Computed properties of In3Al2AsN2P2 (Cm)

This crystal was modelled from In3Al2N3P2 (Cm; itself made from InN by substitution) by replacing 33.3% of the N by As in an ordered pattern.

Structure relaxed by r2SCAN in our DFT code. Relaxed separately: the hybrid HSE06 (our DFT code), PBEsol (our DFT code) and the machine-learned potential PET-OMAD-S.

Computing times, on virtual CPUs of a shared AMD EPYC server
Method | k-points | One run
r2SCAN (our DFT code) | 9×7×9 | 2.7 min on 2 CPUs
PBEsol (our DFT code) | 9×7×9 | 3.4 min on 1 CPU
r2SCAN+D3(BJ)-ATM (our DFT code) | 9×7×9 | 2 min on 1 CPU
TASK (VASP) | 9×7×9 | not given
B3LYP (VASP) | 4×3×4 | not given
HSE06 (our DFT code) | 9×7×9 | 1.8 min on 12 CPUs
PET-OMAD-S | n/a | under 1 s on 1 CPU
One run is the wall time to compute the 10-atom cell from scratch, at fixed geometry with those k-points, plus any analysis of its bands, orbitals and charges, which differs between methods. Semilocal runs correct the energies, forces and stresses of B3LYP (VASP) for a coarse k-mesh, and a single run's time leaves them out.

The formation energy's elemental references include orthorhombic P.

The crystal is monoclinic (Cm). Its primitive cell in extended XYZ format, in Å:
10
Lattice="0 3.7491 0 -1.399 0 5.1636 8.5018 -1.8746 5.2892" pbc="T T T"
As -0.358 1.875 1.447
N 3.286 1.875 2.475
N 5.537 1.875 8.386
Al 1.522 1.875 3.072
Al 5.859 0 7.595
P 0.871 0 4.305
P 4.547 0 5.648
In 6.883 1.875 10.145
In 2.16 0 6.46
In 4.856 1.875 4.023

Property | r2SCAN | HSE06 | PBEsol | PET-OMAD-S
Formation energy (eV/atom) | −0.393 | −0.311 | −0.263 | −0.277
Volume per atom (Å³) | 19.23 | 19.14 | 19.06 | 19.08
Bulk modulus (GPa) | n/a | n/a | n/a | 91

It has no band gap in r2SCAN. It has none in HSE06 either.

At 0 K, r2SCAN finds no imaginary vibration at the zone centre. Its r2SCAN energy of mixing from In3Al2N3P2 and In3Al2As3P2 in the Cm structure is +71 meV/atom.